Relaxed structures: Mg2Zn4S3Se3

One point defect at a time was put into Mg2Zn4S3Se3: S-on-Se antisite (next to 4 Zn); Se vacancy (next to 1 Mg and 3 Zn). The perfect cell has 48 atoms. Its lattice was held, and the atoms relaxed.

Mg2Zn4S3Se3 (Cm), relaxed in HSE06:
{"group": "Cm", "cell": {"a": 20.761, "b": 3.984, "c": 6.922, "beta": 109.47}, "sites": [["Mg", "2a", 0.1665, 0, 0.8427], ["Mg", "2a", 0.4986, 0.5, 0.9993], ["S", "2a", 0.1247, 0, 0.1327], ["S", "2a", 0.4576, 0, 0.7838], ["S", "2a", 0.4585, 0.5, 0.299], ["Se", "2a", 0.1202, 0.5, 0.6125], ["Se", "2a", 0.2914, 0.5, 0.4561], ["Se", "2a", 0.2971, 0, 0.9633], ["Zn", "2a", 0.1644, 0.5, 0.3243], ["Zn", "2a", 0.3371, 0, 0.6665], ["Zn", "2a", 0.3392, 0.5, 0.1749], ["Zn", "2a", 0.4944, 0, 0.4949]]}

Mg2Zn4S3Se3 (Cm), relaxed in r2SCAN:
{"group": "Cm", "cell": {"a": 20.672, "b": 3.965, "c": 6.893, "beta": 109.46}, "sites": [["Mg", "2a", 0.0014, 0, 0.0006], ["Mg", "2a", 0.3332, 0.5, 0.1574], ["S", "2a", 0.0416, 0, 0.6999], ["S", "2a", 0.0427, 0.5, 0.2178], ["S", "2a", 0.3749, 0.5, 0.8661], ["Se", "2a", 0.2023, 0.5, 0.0363], ["Se", "2a", 0.2087, 0, 0.5439], ["Se", "2a", 0.38, 0, 0.3886], ["Zn", "2a", 0.0057, 0.5, 0.5054], ["Zn", "2a", 0.1607, 0, 0.8244], ["Zn", "2a", 0.1629, 0.5, 0.334], ["Zn", "2a", 0.3355, 0, 0.6755]]}

A neutral S-on-Se antisite (next to 4 Zn) in Mg2Zn4S3Se3 (Cm), 48-atom cell, relaxed in HSE06:
48
Lattice="-2.3071 7.9678 6.5261 2.3071 7.9678 -6.5261 -10.3804 -1.992 0.0005" pbc="T T T"
Mg -8.046 5.977 -6.517
Mg -1.511 7.967 -5.498
Zn -5.451 4.051 -4.294
Zn -5.446 7.904 -4.297
Se -1.108 5.976 -3.989
Se -1.08 9.96 -3.995
Zn -9.139 3.985 -3.224
Zn -9.119 7.969 -3.228
S -5.003 5.977 -2.976
Se -4.996 9.949 -2.976
Zn -2.674 1.992 -2.118
Zn -2.752 5.974 -2.148
Zn -2.666 9.962 -2.113
S -8.805 5.976 -1.956
S -8.832 1.987 -1.95
S -8.824 9.964 -1.946
Zn -6.583 5.975 -1.206
Zn -6.641 1.981 -1.132
Zn -6.634 9.971 -1.13
S -2.303 3.994 -0.879
S -2.299 7.954 -0.883
S -2.278 11.955 -0.861
Mg -10.363 1.986 0.003
Mg -10.355 5.969 -0.013
Mg -10.344 9.971 0.015
Se -6.246 3.993 0.218
Se -6.244 7.957 0.219
Se -6.26 -0.01 0.263
Se -6.263 11.963 0.265
Mg -3.819 3.981 1.027
Mg -3.815 7.969 1.024
Mg -3.819 11.954 1.027
S -9.981 -0.005 1.424
S -9.998 3.982 1.406
S -10 7.962 1.403
S -9.989 11.965 1.433
Zn -7.763 3.979 2.162
Zn -7.764 7.969 2.161
Se -3.389 5.976 2.527
Se -3.393 9.959 2.527
Zn -11.428 3.985 3.296
Zn -11.43 7.964 3.293
Se -7.304 5.975 3.545
Se -7.311 9.97 3.547
Zn -4.972 5.976 4.408
S -11.133 5.975 4.577
Zn -8.94 5.976 5.388
S -4.591 7.969 5.661

A neutral S-on-Se antisite (next to 4 Zn) in Mg2Zn4S3Se3 (Cm), 48-atom cell, relaxed in PBEsol:
48
Lattice="-2.2848 7.887 6.4751 2.2848 7.887 -6.4751 -10.2884 -1.9718 -0.0024" pbc="T T T"
Mg -7.969 5.917 -6.468
Mg -1.507 7.886 -5.461
Zn -5.406 4.013 -4.253
Zn -5.399 7.822 -4.257
Se -1.094 5.915 -3.939
Se -1.063 9.858 -3.946
Zn -9.054 3.944 -3.197
Zn -9.031 7.889 -3.201
S -4.961 5.917 -2.955
Se -4.951 9.849 -2.954
Zn -2.654 1.973 -2.103
Zn -2.738 5.913 -2.136
Zn -2.646 9.86 -2.098
S -8.746 1.967 -1.951
S -8.716 5.916 -1.957
S -8.737 9.863 -1.949
Zn -6.524 5.915 -1.207
Zn -6.585 1.96 -1.132
Zn -6.577 9.871 -1.129
S -2.286 3.956 -0.893
S -2.281 7.871 -0.897
S -2.259 11.834 -0.874
Mg -10.266 1.965 0
Mg -10.257 5.908 -0.018
Mg -10.243 9.871 0.013
Se -6.213 3.953 0.209
Se -6.211 7.875 0.21
Se -6.227 -0.009 0.255
Se -6.23 11.842 0.259
Mg -3.793 3.94 1.014
Mg -3.789 7.888 1.011
Mg -3.793 11.833 1.012
S -9.883 -0.005 1.432
S -9.904 3.941 1.413
S -9.906 7.88 1.41
S -9.893 11.844 1.443
Zn -7.696 3.939 2.148
Zn -7.697 7.887 2.147
Se -3.349 5.915 2.524
Se -3.354 9.859 2.525
Zn -11.318 3.945 3.272
Zn -11.321 7.884 3.269
Se -7.235 5.914 3.517
Se -7.244 9.868 3.517
Zn -4.928 5.915 4.372
S -11.023 5.915 4.524
Zn -8.86 5.916 5.337
S -4.55 7.889 5.597

A neutral S-on-Se antisite (next to 4 Zn) in Mg2Zn4S3Se3 (Cm), 48-atom cell, relaxed in r2SCAN:
48
Lattice="-2.2964 7.9299 6.4995 2.2964 7.9299 -6.4995 -10.3359 -1.9825 -0.0007" pbc="T T T"
Mg -8.011 5.949 -6.492
Mg -1.51 7.929 -5.475
Zn -5.43 4.033 -4.274
Zn -5.424 7.865 -4.277
Se -1.1 5.947 -3.963
Se -1.07 9.913 -3.97
Zn -9.096 3.966 -3.209
Zn -9.075 7.932 -3.213
S -4.979 5.948 -2.966
Se -4.971 9.901 -2.965
Zn -2.662 1.983 -2.111
Zn -2.743 5.946 -2.142
Zn -2.655 9.914 -2.106
S -8.764 5.947 -1.956
S -8.792 1.978 -1.949
S -8.784 9.917 -1.946
Zn -6.555 5.947 -1.208
Zn -6.614 1.971 -1.133
Zn -6.606 9.924 -1.13
S -2.297 3.976 -0.885
S -2.292 7.915 -0.889
S -2.271 11.898 -0.866
Mg -10.318 1.976 0.002
Mg -10.31 5.94 -0.016
Mg -10.298 9.924 0.014
Se -6.229 3.975 0.214
Se -6.227 7.918 0.215
Se -6.243 -0.01 0.26
Se -6.246 11.907 0.262
Mg -3.808 3.963 1.023
Mg -3.804 7.931 1.02
Mg -3.807 11.897 1.023
S -9.936 -0.006 1.426
S -9.954 3.963 1.407
S -9.956 7.924 1.405
S -9.944 11.908 1.435
Zn -7.731 3.959 2.155
Zn -7.732 7.931 2.154
Se -3.368 5.947 2.525
Se -3.372 9.912 2.526
Zn -11.373 3.966 3.284
Zn -11.376 7.927 3.282
Se -7.268 5.946 3.528
Se -7.275 9.924 3.531
Zn -4.949 5.948 4.389
S -11.082 5.947 4.55
Zn -8.901 5.948 5.36
S -4.574 7.931 5.63

A neutral Se vacancy (next to 1 Mg and 3 Zn) in Mg2Zn4S3Se3 (Cm), 48-atom cell, relaxed in HSE06:
47
Lattice="-2.3071 7.9678 6.5261 2.3071 7.9678 -6.5261 -10.3804 -1.992 0.0005" pbc="T T T"
Mg 2.258 7.968 -6.516
Mg -1.823 7.891 -5.551
Zn -5.124 7.776 -4.859
Se -1.097 9.868 -4.066
Se -1.135 5.963 -4.034
Zn -9.164 4.019 -3.289
Zn -9.074 7.946 -3.311
Se -4.955 9.819 -3.137
Se -4.978 5.973 -3.044
Zn -2.677 9.939 -2.162
Zn -2.651 1.977 -2.055
Zn -2.682 5.949 -2.116
S -8.821 5.976 -1.972
S -8.814 9.931 -1.985
S -8.859 2.015 -1.95
Zn -6.7 2.347 -1.313
Zn -6.609 6.026 -1.191
Zn -6.585 9.933 -1.244
S -2.286 7.949 -0.869
S -2.289 11.911 -0.878
S -2.269 3.982 -0.834
Mg -10.354 5.973 -0.001
Mg -10.348 9.934 -0.02
Mg -10.341 1.996 0.06
Se -6.252 11.951 0.193
Se -6.25 4.049 0.311
Se -6.248 7.98 0.253
Mg -3.804 7.946 1.045
Mg -3.833 11.897 1.02
Mg -3.783 3.983 1.077
S -9.883 -0.024 1.364
S -10 7.956 1.424
S -9.998 11.93 1.394
S -9.992 4.009 1.451
Zn -7.737 11.923 2.141
Zn -7.775 7.891 2.206
Zn -7.79 4 2.314
Se -3.372 5.981 2.595
Se -3.388 9.935 2.574
Zn -11.416 7.926 3.328
Zn -11.384 4.039 3.375
Se -7.299 9.926 3.574
Se -7.402 6.009 3.74
Zn -5.027 5.965 4.427
S -11.074 6.028 4.695
S -4.713 7.947 5.729
Zn -8.958 6.361 5.885

A neutral Se vacancy (next to 1 Mg and 3 Zn) in Mg2Zn4S3Se3 (Cm), 48-atom cell, relaxed in PBEsol:
47
Lattice="-2.2848 7.887 6.4751 2.2848 7.887 -6.4751 -10.2884 -1.9718 -0.0024" pbc="T T T"
Mg -1.934 7.804 -5.54
Zn -5.074 7.687 -4.84
Se -1.12 5.921 -4.003
Se -1.075 9.741 -4.038
Zn -9.079 3.979 -3.267
Zn -8.985 7.861 -3.298
Se -4.9 9.705 -3.129
Se -4.924 5.918 -3.031
Zn -2.642 9.838 -2.16
Zn -2.649 5.886 -2.11
S -8.773 1.999 -1.951
Zn -2.631 1.952 -2.029
S -8.728 5.917 -1.978
S -8.722 9.826 -1.995
Zn -6.637 2.327 -1.304
Zn -6.521 9.831 -1.255
Zn -6.545 5.966 -1.196
S -2.268 7.869 -0.887
S -2.274 11.787 -0.893
S -2.254 3.944 -0.844
Mg -0.068 -0.002 0.01
Mg -10.254 5.915 -0.009
Mg -10.248 9.83 -0.029
Mg -10.243 1.98 0.058
Se -6.212 7.903 0.244
Se -6.216 11.83 0.18
Se -6.211 4.022 0.311
Mg -3.771 7.864 1.033
Mg -3.801 11.774 1.015
Mg -3.748 3.944 1.08
S -9.767 -0.027 1.365
S -9.906 7.877 1.436
S -9.901 11.808 1.397
S -9.898 3.974 1.463
Zn -7.671 11.797 2.13
Zn -7.705 7.806 2.197
Zn -7.721 3.96 2.306
Se -3.328 5.927 2.608
Se -3.347 9.831 2.581
Zn -11.304 7.85 3.31
Zn -11.269 4.006 3.361
Se -7.226 9.824 3.545
Se -7.344 5.946 3.729
Zn -4.988 5.911 4.401
S -10.955 5.973 4.66
S -4.706 7.866 5.689
Zn -8.885 6.307 5.854

A neutral Se vacancy (next to 1 Mg and 3 Zn) in Mg2Zn4S3Se3 (Cm), 48-atom cell, relaxed in r2SCAN:
47
Lattice="-2.2964 7.9299 6.4995 2.2964 7.9299 -6.4995 -10.3359 -1.9825 -0.0007" pbc="T T T"
Mg 2.24 7.927 -6.491
Mg -1.845 7.851 -5.53
Zn -5.09 7.717 -4.874
Se -1.128 5.936 -4.013
Se -1.086 9.816 -4.046
Zn -9.123 4.001 -3.277
Zn -9.027 7.906 -3.302
Se -4.93 9.763 -3.135
Se -4.955 5.945 -3.036
Zn -2.666 9.891 -2.159
Zn -2.671 5.919 -2.11
Zn -2.64 1.968 -2.045
S -8.776 5.948 -1.973
S -8.768 9.882 -1.988
S -8.815 2.007 -1.949
Zn -6.672 2.362 -1.324
Zn -6.552 9.887 -1.252
Zn -6.578 6.003 -1.193
S -2.281 7.911 -0.875
S -2.284 11.852 -0.884
S -2.263 3.964 -0.837
Mg -10.307 5.944 -0.004
Mg -10.301 9.884 -0.024
Mg -10.293 1.987 0.06
Se -6.231 7.946 0.249
Se -6.235 11.893 0.188
Se -6.232 4.038 0.309
Mg -3.792 7.907 1.043
Mg -3.82 11.837 1.018
Mg -3.77 3.966 1.077
S -9.829 -0.027 1.364
S -9.955 7.918 1.429
S -9.953 11.871 1.395
S -9.946 3.992 1.456
Zn -7.705 11.863 2.134
Zn -7.742 7.849 2.201
Zn -7.758 3.981 2.314
Se -3.352 5.954 2.598
Se -3.367 9.886 2.575
Zn -11.36 7.887 3.319
Zn -11.328 4.023 3.367
Se -7.265 9.878 3.559
Se -7.376 5.98 3.734
Zn -5.011 5.936 4.407
S -11.016 6 4.676
S -4.706 7.908 5.702
Zn -8.93 6.348 5.892
